In4Al2PAs5 (Cm)

In4Al2PAs5 was derived from In4Ga2PAs5 (Cm; itself made from In2GaAs3 by substitution) by replacing Ga by Al.

VASP relaxed the cell in PBEsol, with PBE PAW potentials (Al, P, As, In_d), a 450 eV cutoff, Gaussian smearing of 0.02 eV. That geometry also served for the hybrid HSE06 (VASP). A copy was also relaxed with the machine-learned potential SevenNet-l3i5.

Computing times, on virtual CPUs of a shared server
Method | k-points | One run
PBEsol (VASP) | 7×4×7 | 3.6 min on 12 CPUs
SCAN (VASP) | 7×4×7 | 11 min on 12 CPUs
HSE06 (VASP) | 4×2×4 | 11 min on 16 CPUs
SevenNet-l3i5 | n/a | 1 s on 1 CPU
One run is the wall time to compute the 12-atom cell from scratch, at fixed geometry with those k-points, plus any analysis of its bands, orbitals and charges, which differs between methods.

The formation energy's elemental references include orthorhombic P.

The crystal is monoclinic (Cm). Its primitive cell in extended XYZ format, in Å:
12
Lattice="0 4.1855 0 -1.9204 0 8.1287 9.1093 -2.0928 0.006" pbc="T T T"
P 6.38 2.093 5.798
Al 7.174 2.093 8.074
Al 8.099 2.093 4.115
As 2.908 0 7.103
As 7.352 2.093 1.736
As 1.281 2.093 0.281
As 3.83 0 3.073
As 0.291 2.093 4.38
In 1.391 2.093 6.751
In 4.934 0 5.451
In 2.304 2.093 2.701
In 5.819 0 1.383

Property | Method and value
Band gap (eV) | PBEsol gives 0.38, HSE06 gives 1.25
Formation energy (eV/atom) | PBEsol gives −0.271, SevenNet-l3i5 gives −0.325
Volume per atom (Å³) | PBEsol gives 25.83, SevenNet-l3i5 gives 27.04
Bulk modulus (GPa) | SevenNet-l3i5 gives 56
Harmonic-mean electron mass (m_e) | PBEsol gives 0.035
Harmonic-mean hole mass (m_e) | PBEsol gives 0.08

In PBEsol the gap is direct; the valence edge is mainly As p; the conduction edge is mainly As s and In s. The tight-binding model GFN1-xTB has no result, as it failed a test of convergence.

At 0 K, SevenNet-l3i5 finds no imaginary vibration in a supercell of 24 atoms.